Hexagonal CoRuAs from first principles

This crystal was derived from MnRuAs (P-62m) by replacing Mn by Co.

Method
Structure relaxed by PBE in a DFT program. Also run on that structure: r2SCAN.

Computing times, on virtual CPUs of a shared Intel Xeon (Granite Rapids) server
Method | k-points | One run
PBE | 6×6×9 | 2.8 min on 2 CPUs
r2SCAN | 6×6×9 | 4.4 min on 2 CPUs
One run is the wall time to compute the 9-atom cell from scratch, at fixed geometry with those k-points, plus any analysis of its bands, orbitals and charges, which differs between methods.

A machine-learned potential finds that this structure, once disturbed, distorts and gains at least 51 meV per atom. The density of states is a broadened average over interpolated bands, and can be 20% or more from the value at the Fermi level itself. Bulk CoRuAs was computed with parallel spins. At its relaxed geometry under PBE, the lower of two antiparallel starts ends about 70 meV per magnetic atom higher, and no other order was tried.

Structure
The crystal is hexagonal (P-62m). Its primitive cell in POSCAR format:
CoRuAs
1.0
6.3334 0 0
-3.1667 5.4849 0
0 0 3.6274
Co As Ru
3 3 3
Direct
0.6044 0 0.5
0.3956 0.3956 0.5
0 0.6044 0.5
0.3333 0.6667 0
0.6667 0.3333 0
0 0 0.5
0 0.2646 0
0.2646 0 0
0.7354 0.7354 0

Properties
Formation energy (eV/atom): PBE gives 0.032
Spin moment per atom (μB): PBE gives 0.61, r2SCAN gives 0.68
Volume per atom (Å³): PBE gives 14.00
Density of states at E_F (states/eV per atom): PBE gives 0.80, r2SCAN gives 0.18

It has no band gap in PBE, and the states at the Fermi level are mainly Co d and Ru d. The machine-learned potential SevenNet-0 has no result, as it relaxes the crystal to another structure.

Stability
In PBE it is unstable against its elements.